Computed properties of Ba4As9P3 (P1)

This crystal was built from BaP3 (P21/c) by replacing 75% of the P by As in an ordered pattern.

How was it computed?
HSE06: hybrid DFT (our DFT code), gave the structure
r2SCAN: meta-GGA DFT (our DFT code), relaxed for itself
PET-MAD-S 1.6: machine-learned potential, relaxed for itself

Computing times, on virtual CPUs of a shared AMD EPYC server
Method | k-points | One run
HSE06 (our DFT code) | 3×2×2 | 1.9 min on 2 CPUs
r2SCAN (our DFT code) | 4×3×3 | 2.1 min on 2 CPUs
TASK (GPAW) | 4×3×3 | not given
PET-MAD-S 1.6 | n/a | under 1 s on 1 CPU
One run is the wall time to compute the 16-atom cell from scratch, at fixed geometry with those k-points, plus any analysis of its bands, orbitals and charges, which differs between methods. Semilocal runs correct the energies, forces and stresses of HSE06 (our DFT code) for a coarse k-mesh, and a single run's time leaves them out.

The formation energy's elemental references include orthorhombic P. The HSE06 k-mesh is coarse, which can put its gap about 0.05 eV off.

Where are the atoms?
The crystal is triclinic (P1). Its primitive cell in POSCAR format:
Ba4As9P3
1.0
6.6757 -0.0128 -0.0132
-0.0151 7.997 -0.0113
-2.1723 -0.008 8.3897
As P Ba
9 3 4
Direct
0.1764 0.7256 0.541
0.811 0.2768 0.4593
0.8089 0.2231 0.9693
0.1907 0.7786 0.0351
0.316 0.5279 0.1826
0.6862 0.4668 0.8081
0.6858 0.0267 0.3068
0.3133 0.9734 0.6924
0.4737 0.6313 0.4504
0.5334 0.3626 0.5557
0.5248 0.1263 0.0528
0.4712 0.8737 0.9469
0.1941 0.1081 0.3072
0.8105 0.8988 0.6996
0.8127 0.6086 0.1884
0.1912 0.3916 0.8046

What does the calculation predict?
Property | HSE06 | r2SCAN | PET-MAD-S 1.6
Band gap (eV) | 1.67 | 1.33 | n/a
Formation energy (eV/atom) | −0.734 | −0.781 | −0.759
Volume per atom (Å³) | 27.98 | 28.15 | 28.03
Bulk modulus (GPa) | n/a | n/a | 34

In HSE06 the gap is indirect. PBEsol in our DFT code disagrees on the band gap, giving 0.91 eV.

What is known of its stability?
At 0 K, HSE06 finds no imaginary vibration at the zone centre.